Relaxed structures: WMoIrPt

In WMoIrPt, every Pt atom was replaced by Al, Ru or Rh. Each began in the structure of WMoIrPt, and the atoms and the lattice relaxed within its symmetry.

WMoIrPt (Pmmm), relaxed in LDA (VASP):
{"group": "Pmmm", "cell": {"a": 3.827, "b": 3.841, "c": 3.984}, "sites": [["Ir", "1d", 0.5, 0, 0.5], ["Mo", "1f", 0.5, 0.5, 0], ["Pt", "1g", 0, 0.5, 0.5], ["W", "1a", 0, 0, 0]]}

WMoIrPt (Pmmm), relaxed in r2SCAN+SOC (our DFT code):
{"group": "Pmmm", "cell": {"a": 3.856, "b": 3.868, "c": 4.015}, "sites": [["Ir", "1d", 0.5, 0, 0.5], ["Mo", "1f", 0.5, 0.5, 0], ["Pt", "1g", 0, 0.5, 0.5], ["W", "1a", 0, 0, 0]]}

WMoIrPt (Pmmm), relaxed in TM (VASP):
{"group": "Pmmm", "cell": {"a": 3.848, "b": 3.862, "c": 4.01}, "sites": [["Ir", "1d", 0.5, 0, 0.5], ["Mo", "1f", 0.5, 0.5, 0], ["Pt", "1g", 0, 0.5, 0.5], ["W", "1a", 0, 0, 0]]}

WMoIrAl (Pmmm), relaxed in PBEsol (our DFT code):
{"group": "Pmmm", "cell": {"a": 3.114, "b": 4.205, "c": 4.477}, "sites": [["Al", "1g", 0, 0.5, 0.5], ["Ir", "1d", 0.5, 0, 0.5], ["Mo", "1f", 0.5, 0.5, 0], ["W", "1a", 0, 0, 0]]}

WMoIrAl (Pmmm), relaxed in LDA (VASP):
{"group": "Pmmm", "cell": {"a": 3.104, "b": 4.178, "c": 4.469}, "sites": [["Al", "1g", 0, 0.5, 0.5], ["Ir", "1d", 0.5, 0, 0.5], ["Mo", "1f", 0.5, 0.5, 0], ["W", "1a", 0, 0, 0]]}

WMoIrAl (Pmmm), relaxed in r2SCAN+SOC (our DFT code):
{"group": "Pmmm", "cell": {"a": 3.139, "b": 4.236, "c": 4.462}, "sites": [["Al", "1g", 0, 0.5, 0.5], ["Ir", "1d", 0.5, 0, 0.5], ["Mo", "1f", 0.5, 0.5, 0], ["W", "1a", 0, 0, 0]]}

WMoIrAl (Pmmm), relaxed in TM (VASP):
{"group": "Pmmm", "cell": {"a": 3.122, "b": 4.232, "c": 4.469}, "sites": [["Al", "1g", 0, 0.5, 0.5], ["Ir", "1d", 0.5, 0, 0.5], ["Mo", "1f", 0.5, 0.5, 0], ["W", "1a", 0, 0, 0]]}

WMoIrRu (Pmmm), relaxed in LDA (VASP):
{"group": "Pmmm", "cell": {"a": 3.84, "b": 3.867, "c": 3.871}, "sites": [["Ir", "1f", 0.5, 0.5, 0], ["Mo", "1g", 0, 0.5, 0.5], ["Ru", "1d", 0.5, 0, 0.5], ["W", "1a", 0, 0, 0]]}

WMoIrRu (Pmmm), relaxed in r2SCAN+SOC (our DFT code):
{"group": "Pmmm", "cell": {"a": 3.862, "b": 3.901, "c": 3.91}, "sites": [["Ir", "1f", 0.5, 0.5, 0], ["Mo", "1g", 0, 0.5, 0.5], ["Ru", "1d", 0.5, 0, 0.5], ["W", "1a", 0, 0, 0]]}

WMoIrRu (Pmmm), relaxed in TM (VASP):
{"group": "Pmmm", "cell": {"a": 3.859, "b": 3.899, "c": 3.908}, "sites": [["Ir", "1f", 0.5, 0.5, 0], ["Mo", "1g", 0, 0.5, 0.5], ["Ru", "1d", 0.5, 0, 0.5], ["W", "1a", 0, 0, 0]]}

WMoIrRh (Pmmm), relaxed in LDA (VASP):
{"group": "Pmmm", "cell": {"a": 3.848, "b": 3.853, "c": 3.865}, "sites": [["Ir", "1d", 0.5, 0, 0.5], ["Mo", "1f", 0.5, 0.5, 0], ["Rh", "1g", 0, 0.5, 0.5], ["W", "1a", 0, 0, 0]]}

WMoIrRh (Pmmm), relaxed in TM (VASP):
{"group": "Pmmm", "cell": {"a": 3.875, "b": 3.884, "c": 3.894}, "sites": [["Ir", "1d", 0.5, 0, 0.5], ["Mo", "1f", 0.5, 0.5, 0], ["Rh", "1g", 0, 0.5, 0.5], ["W", "1a", 0, 0, 0]]}
